Relaxed structures: Ni3In

In Ni3In, one Ni atom in 24 was replaced by Si or Sn. All runs used one cell of 32 atoms, in which the atoms and the lattice relaxed.

Si substituting for Ni in Ni3In (Pm-3m), 1 in 24, spin-polarized, relaxed in PBEsol (VASP):
{"group": "P4/mmm", "cell": {"a": 7.52, "c": 7.103}, "sites": [["In", "4j", 0.2634, 0.2634, 0], ["In", "4k", 0.2439, 0.2439, 0.5], ["Ni", "1b", 0, 0, 0.5], ["Ni", "1c", 0.5, 0.5, 0], ["Ni", "1d", 0.5, 0.5, 0.5], ["Ni", "2e", 0, 0.5, 0.5], ["Ni", "2f", 0, 0.5, 0], ["Ni", "8s", 0, 0.2425, 0.2346], ["Ni", "8t", 0.248, 0.5, 0.2585], ["Si", "1a", 0, 0, 0]]}

Sn substituting for Ni in Ni3In (Pm-3m), 1 in 24, spin-polarized, relaxed in PBEsol (VASP):
{"group": "P4/mmm", "cell": {"a": 7.561, "c": 7.17}, "sites": [["In", "4j", 0.2659, 0.2659, 0], ["In", "4k", 0.2458, 0.2458, 0.5], ["Ni", "1b", 0, 0, 0.5], ["Ni", "1c", 0.5, 0.5, 0], ["Ni", "1d", 0.5, 0.5, 0.5], ["Ni", "2e", 0, 0.5, 0.5], ["Ni", "2f", 0, 0.5, 0], ["Ni", "8s", 0, 0.2571, 0.2451], ["Ni", "8t", 0.2495, 0.5, 0.2589], ["Sn", "1a", 0, 0, 0]]}
